Relaxed structures: SrO

The crystal structure of SrO was changed from rocksalt to P63/mmc or wurtzite. The composition was held, and the atoms and the lattice relaxed within each structure's symmetry.

SrO (Fm-3m), relaxed in TM (VASP):
{"group": "Fm-3m", "cell": {"a": 5.171}, "sites": [["O", "4b", 0, 0, 0.5], ["Sr", "4a", 0, 0, 0]]}

SrO (Fm-3m), relaxed in r2SCAN+D3(BJ) (our DFT code):
{"group": "Fm-3m", "cell": {"a": 5.139}, "sites": [["O", "4b", 0, 0, 0.5], ["Sr", "4a", 0, 0, 0]]}

SrO (P63/mmc), started as P63/mmc, relaxed in TM (VASP):
{"group": "P6_3/mmc", "cell": {"a": 4.278, "c": 5.156}, "sites": [["O", "2d", "1/3", "2/3", 0.75], ["Sr", "2c", "1/3", "2/3", 0.25]]}

SrO (P63/mmc), started as P63/mmc, relaxed in r2SCAN+D3(BJ) (our DFT code):
{"group": "P6_3/mmc", "cell": {"a": 4.254, "c": 5.129}, "sites": [["O", "2d", "1/3", "2/3", 0.75], ["Sr", "2c", "1/3", "2/3", 0.25]]}

SrO (P63/mmc), started as P63/mmc, relaxed in WC (SIESTA):
{"group": "P6_3/mmc", "cell": {"a": 4.245, "c": 5.115}, "sites": [["O", "2d", "1/3", "2/3", 0.75], ["Sr", "2c", "1/3", "2/3", 0.25]]}
